Crystal record: Na2Ca2V3O10 (I4/mmm)

The starting structure is that of Na2Ca2Ta3O10 (I4/mmm), with Ta replaced by V.

VASP relaxed the atoms and the lattice in PBE+U, with PBE PAW potentials (O, Na_pv, Ca_pv, V_pv), a 520 eV cutoff, Gaussian smearing of 0.05 eV, U = 3.25 eV on V d and 6×6×6 k-points along the computed cell's own vectors. r2SCAN was run once at that geometry, with no U, from the same starting spins. The spins are collinear and spin–orbit coupling is left out, so no moment has an orbital part. An atom's moment is the part within a sphere round it, so the atoms' moments needn't add up to the cell's. In a test, a search of spin orders like the one below ended with antiparallel spins for three in four known antiferromagnets, and with parallel ones for seven in eight ferromagnets.

Computing times, on virtual CPUs of a shared server
Method | k-points | Work | Runs | Total CPU time
PBE+U (VASP) | 6×6×6 | 1 cell of 17 atoms, relaxed | 7 | 5.2 h
r2SCAN (VASP) | 6×6×6 | 1 cell of 17 atoms, fixed geometry | 1 | 66 min
A total includes any relaxation, mostly from another method's geometry, and further runs for band edges, spin states, other properties or references, whose cells and meshes can differ.

A machine-learned potential finds that the relaxed structure, once disturbed, distorts and gains about 17 meV per atom or more. In a metal, r2SCAN tends to overstate moments. The PBE+U formation energy is against the pure elements, each relaxed by the same method but with no U on V. It includes the fitted corrections of Wang et al. (2021) that the Materials Project uses: −0.687 eV for each O and −1.700 eV for each V. In a test on known compounds, such values lay typically 0.05 eV per atom from measured enthalpies, and over 0.18 in one case of ten. It doesn't show whether the crystal is stable against other compounds.

Net spin moment of the 17-atom cell: PBE+U gives 0.95 μB, r2SCAN gives 0.50 μB
Formation energy: PBE+U gives −2.618 eV/atom
Volume: PBE+U gives 11.62 Å³ per atom

In PBE+U the state given has parallel spins, and no gap or one of under 0.1 eV. Its spins started with sizes of 3 μB on V. The crystal was first relaxed from a start with parallel spins, and one other pattern of signs was then tried at that geometry. The first state is the one given. The other had antiparallel spins that cancel, and lay 10 meV per atom of V above it. So small a difference leaves the true order open. The relaxation kept the symmetry of the atoms and their starting spins. Any distortions of under 0.02 Å were then averaged out.

The crystal is tetragonal, I4/mmm (No. 139), with a = 3.797 Å, c = 27.417 Å. These and the sites are of the conventional cell, and the computed one has 17 atoms.

Element | Site | Position | Spin moment in PBE+U (μB) | Spin moment in r2SCAN (μB)
O | 4e | 0, 0, 0.0677 | −0.02 | −0.01
O | 4e | 0, 0, 0.2085 | −0.04 | −0.02
O | 8g | 0, 1/2, 0.1359 | −0.02 | 0.00
O | 4c | 0, 1/2, 0 | −0.02 | 0.00
Na | 4e | 0, 0, 0.2938 | 0.00 | 0.00
Ca | 4e | 0, 0, 0.4265 | 0.00 | 0.00
V | 4e | 0, 0, 0.1456 | 0.44 | 0.16
V | 2a | 0, 0, 0 | 0.28 | 0.25